CuInSn (P3m1)

CuInSn was modelled from AgInSn (Cm; itself made from In by substitution) by replacing Ag by Cu.

VASP relaxed the cell in PBE, with PBE PAW potentials (Cu, In_d, Sn_d), a 500 eV cutoff, Gaussian smearing of 0.1 eV. A copy was also relaxed with the machine-learned potential SevenNet-l3i5.

Computing times, on virtual CPUs of a shared server
Method | k-points | One run
PBE (VASP) | 13×13×5 | 89 s on 1 CPU
SevenNet-l3i5 | n/a | under 1 s on 1 CPU
One run is the wall time to compute the 3-atom cell from scratch, at fixed geometry with those k-points, plus any analysis of its bands, orbitals and charges, which differs between methods.

A machine-learned potential finds that this structure, once disturbed, distorts and gains at least 53 meV per atom. The density of states is a broadened average over interpolated bands, and can be 20% or more from the value at the Fermi level itself. The Fermi velocity is from interpolated bands, which at times puts it 10 to 20% too low.

The crystal is trigonal (P3m1). Its primitive cell in POSCAR format:
CuInSn
1.0
3.025 -1.7469 0.0651
3.025 1.7469 0.0651
-0.1349 0 6.268
Cu In Sn
1 1 1
Direct
0.3333 0.3333 0.6688
0.6667 0.6667 0.3721
0 0 0.9591

Property | PBE | SevenNet-l3i5
Formation energy (eV/atom) | 0.095 | 0.113
Volume per atom (Å³) | 22.09 | 22.41
Bulk modulus (GPa) | n/a | 54
Density of states at E_F (states/eV per atom) | 0.34 | n/a
Mean Fermi velocity (10⁵ m/s) | 10.6 | n/a

It has no band gap in PBE.

At 0 K, SevenNet-l3i5 finds it unstable, with imaginary vibration in a supercell of 24 atoms (down to 52i cm⁻¹). In PBE it is unstable against its elements.